Computed properties of PbPtCo2O4 (P2/m)

The starting structure is that of PtCoO2 (R-3m), with 1/2 of the Pt replaced by Pb in one ordered arrangement.

PBEsol: plane-wave DFT (VASP), gave the structure
PET-MAD-S 1.6: machine-learned potential, relaxed for itself
r2SCAN: meta-GGA DFT (VASP), at the PBEsol geometry

Computing times, on virtual CPUs of a shared server
Method | k-points | One run
PBEsol (VASP) | 7×12×6 | 92 s on 8 CPUs
r2SCAN (VASP) | 7×12×6 | 5.9 min on 8 CPUs
PET-MAD-S 1.6 | n/a | under 1 s on 1 CPU
One run is the wall time to compute the 8-atom cell from scratch, at fixed geometry with those k-points, plus any analysis of its bands, orbitals and charges, which differs between methods.

The density of states is a broadened average over interpolated bands, and can be 20% or more from the value at the Fermi level itself. The properties listed below are for a state with no moment on Co.

{"space_group": "P2/m (No. 10)", "abc_angstrom": [4.929, 2.916, 6.482], "angles": [90, 104.37, 90], "sites": [["O", "2m", 0.1233, 0, 0.3639], ["O", "2n", 0.6095, 0.5, 0.3377], ["Co", "1g", 0.5, 0, 0.5], ["Co", "1f", 0, 0.5, 0.5], ["Pt", "1e", 0.5, 0.5, 0], ["Pb", "1a", 0, 0, 0]]}

Property | Method and value
Formation energy (eV/atom) | PBEsol gives −0.926
Volume per atom (Å³) | PBEsol gives 11.28, PET-MAD-S 1.6 gives 11.37
Bulk modulus (GPa) | PET-MAD-S 1.6 gives 196
Density of states at E_F (states/eV per atom) | PBEsol gives 0.27, r2SCAN gives 0.20

It has no band gap in PBEsol, and the states at the Fermi level are mainly Co d and Pt d.

At 0 K, PET-MAD-S 1.6 finds no imaginary vibration in a supercell of 32 atoms.